Relaxed structures: KTiSn2O6

In KTiSn2O6, a fraction x of the Sn atoms was replaced by Zr. Every composition used one cell of 10 atoms with 2 of these sites, and the atoms and the lattice relaxed.

KTiSn2O6 (Amm2), relaxed in PBE (CP2K):
{"group": "Amm2", "cell": {"a": 7.434, "b": 5.927, "c": 9.232}, "sites": [["K", "2a", 0, 0, 0.172], ["O", "2a", 0, 0, 0.4778], ["O", "2b", 0.5, 0, 0.4056], ["O", "8f", 0.3149, 0.2191, 0.1562], ["Sn", "4c", 0.2671, 0, 0.5421], ["Ti", "2b", 0.5, 0, 0.1953]]}

KTiSn2O6 (Amm2), relaxed in LDA (SIESTA):
{"group": "Amm2", "cell": {"a": 7.281, "b": 5.836, "c": 8.816}, "sites": [["K", "2a", 0, 0, 0.1623], ["O", "2a", 0, 0, 0.4679], ["O", "2b", 0.5, 0, 0.409], ["O", "8f", 0.312, 0.2182, 0.1604], ["Sn", "4c", 0.2642, 0, 0.542], ["Ti", "2b", 0.5, 0, 0.1952]]}

KTiZrSnO6 (Cm), unstable to distortion according to a learned potential, relaxed in LDA (SIESTA):
{"group": "Cm", "cell": {"a": 9.009, "b": 5.741, "c": 7.396, "beta": 93.38}, "sites": [["K", "2a", 0.3259, 0.5, 0.9944], ["O", "2a", 0.0063, 0.5, 0.0218], ["O", "2a", 0.1009, 0.5, 0.4807], ["O", "4b", 0.3376, 0.2782, 0.3121], ["O", "4b", 0.3481, 0.2755, 0.6825], ["Sn", "2a", 0.4808, 0, 0.7401], ["Ti", "2a", 0.3054, 0.5, 0.5013], ["Zr", "2a", 0.4494, 0, 0.2724]]}

KTiZr2O6 (Amm2), spin-polarized, unstable to distortion according to a learned potential, relaxed in PBEsol (VASP):
{"group": "Amm2", "cell": {"a": 7.279, "b": 5.894, "c": 8.874}, "sites": [["K", "2a", 0, 0, 0.1634], ["O", "2a", 0, 0, 0.4757], ["O", "2b", 0.5, 0, 0.4117], ["O", "8f", 0.31, 0.23, 0.1579], ["Ti", "2b", 0.5, 0, 0.1945], ["Zr", "4c", 0.2647, 0, 0.5414]]}
